Relaxed structures: Hf2CSi

Hydrostatic pressure was applied to Hf2CSi. The atoms and the lattice relaxed at each pressure.

Hf2CSi (Pmmn), at 3 GPa, relaxed in r2SCAN:
{"group": "Pmmn", "origin": 2, "cell": {"a": 3.245, "b": 5.075, "c": 7.47}, "sites": [["C", "2b", 0.25, 0.75, 0.1133], ["Hf", "2a", 0.25, 0.25, 0.0957], ["Hf", "2a", 0.25, 0.25, 0.6759], ["Si", "2b", 0.25, 0.75, 0.6178]]}

Hf2CSi (Pmmn), at 3 GPa, relaxed in PBE:
{"group": "Pmmn", "origin": 2, "cell": {"a": 3.24, "b": 5.08, "c": 7.536}, "sites": [["C", "2b", 0.25, 0.75, 0.1121], ["Hf", "2a", 0.25, 0.25, 0.0962], ["Hf", "2a", 0.25, 0.25, 0.6793], ["Si", "2b", 0.25, 0.75, 0.6154]]}

Hf2CSi (Pmmn), at 6 GPa, relaxed in r2SCAN:
{"group": "Pmmn", "origin": 2, "cell": {"a": 3.231, "b": 5.039, "c": 7.427}, "sites": [["C", "2b", 0.25, 0.75, 0.1135], ["Hf", "2a", 0.25, 0.25, 0.0962], ["Hf", "2a", 0.25, 0.25, 0.6749], ["Si", "2b", 0.25, 0.75, 0.6176]]}

Hf2CSi (Pmmn), at 6 GPa, relaxed in PBE:
{"group": "Pmmn", "origin": 2, "cell": {"a": 3.225, "b": 5.043, "c": 7.489}, "sites": [["C", "2b", 0.25, 0.75, 0.1125], ["Hf", "2a", 0.25, 0.25, 0.0967], ["Hf", "2a", 0.25, 0.25, 0.678], ["Si", "2b", 0.25, 0.75, 0.6153]]}

Hf2CSi (Pmmn), at 12 GPa, relaxed in r2SCAN:
{"group": "Pmmn", "origin": 2, "cell": {"a": 3.203, "b": 4.976, "c": 7.352}, "sites": [["C", "2b", 0.25, 0.75, 0.114], ["Hf", "2a", 0.25, 0.25, 0.0971], ["Hf", "2a", 0.25, 0.25, 0.6733], ["Si", "2b", 0.25, 0.75, 0.6172]]}

Hf2CSi (Pmmn), at 12 GPa, relaxed in PBE:
{"group": "Pmmn", "origin": 2, "cell": {"a": 3.196, "b": 4.979, "c": 7.407}, "sites": [["C", "2b", 0.25, 0.75, 0.113], ["Hf", "2a", 0.25, 0.25, 0.0976], ["Hf", "2a", 0.25, 0.25, 0.6761], ["Si", "2b", 0.25, 0.75, 0.6151]]}
